Relaxed structures: InGaZnO4

Films of InGaZnO4 with (11-20) faces were cut to different thicknesses. Each has the bulk's composition, and bare surfaces. Indices refer to the conventional cell of the ordered crystal (R3m). The in-plane lattice was held at the bulk's, and all atoms relaxed.

The (11-20) surface of InGaZnO4 (R3m), 5.0 Å film, relaxed in PBEsol (VASP):
21
Lattice="8.8107 0.001 0 -1.25 5.6088 0 0 0 16.3121" pbc="T T F"
O 0.904 1.316 6.381
O 4.598 1.899 6.459
O 2.508 3.69 6.511
O 6.846 4.224 6.514
Ga 2.718 1.867 6.642
In -0.479 2.819 6.587
Zn 4.954 3.781 6.683
O 2.848 0.709 8.156
Zn 5.456 1.226 8.156
O 7.45 1.559 8.156
O 0.312 4.026 8.156
Ga 2.262 4.528 8.156
O 4.275 4.888 8.156
In -1.155 5.583 8.156
Zn 4.954 3.781 9.629
Ga 2.718 1.867 9.67
In -0.479 2.819 9.725
O 2.508 3.69 9.801
O 6.846 4.224 9.798
O 0.904 1.316 9.931
O 4.598 1.899 9.854

The (11-20) surface of InGaZnO4 (R3m), 6.6 Å film, relaxed in PBEsol (VASP):
28
Lattice="8.8107 0.001 0 -1.25 5.6088 0 0 0 17.9681" pbc="T T F"
O 0.96 1.158 6.377
O 4.509 2.024 6.369
O 1.998 3.568 6.542
O 6.996 4.204 6.478
Ga 2.689 1.826 6.657
In -0.192 2.907 6.734
Zn 5.194 3.741 6.785
In 8.794 0.011 8.012
Zn 5.433 1.192 8.005
O 7.374 1.644 8.072
Ga 2.192 4.496 8.131
O 4.193 4.794 8.078
O 3.161 0.756 8.209
O 0.248 4.142 8.439
O 0.873 1.338 9.529
Ga 2.817 1.691 9.837
O 2.536 3.561 9.76
O 4.818 1.99 9.89
O 6.749 4.449 9.896
In 8.169 2.815 9.956
Zn 4.808 3.997 9.963
In 0.433 0.102 11.234
Zn 5.819 0.937 11.183
Ga 2.064 4.63 11.311
O 2.623 0.764 11.426
O 7.621 1.4 11.49
O 0.335 3.962 11.591
O 3.884 4.829 11.599

The (11-20) surface of InGaZnO4 (R3m), 8.3 Å film, relaxed in PBEsol (VASP):
35
Lattice="8.8107 0.001 0 -1.25 5.6088 0 0 0 19.6241" pbc="T T F"
O 0.967 1.156 6.392
O 4.53 2.016 6.416
O 2.028 3.568 6.517
O 7.011 4.225 6.494
Ga 2.706 1.828 6.65
In -0.184 2.911 6.65
Zn 5.212 3.755 6.769
O 7.423 1.63 8.046
O 4.147 4.815 8.018
In 0.07 0.017 8.094
Zn 5.46 1.2 8.05
Ga 2.181 4.475 8.141
O 3.042 0.723 8.203
O 0.272 4.071 8.379
O 0.848 1.263 9.812
Ga 2.785 1.65 9.812
O 4.825 1.996 9.812
In 8.062 2.788 9.812
O 2.596 3.561 9.812
Zn 4.8 4.019 9.812
O 6.702 4.501 9.812
O 0.272 4.071 11.246
O 3.042 0.723 11.421
In 0.07 0.017 11.531
Ga 2.181 4.475 11.483
Zn 5.46 1.2 11.574
O 7.423 1.63 11.578
O 4.147 4.815 11.606
Zn 5.212 3.755 12.855
Ga 2.706 1.828 12.974
In -0.184 2.911 12.974
O 2.028 3.568 13.107
O 7.011 4.225 13.13
O 0.967 1.156 13.232
O 4.53 2.016 13.208
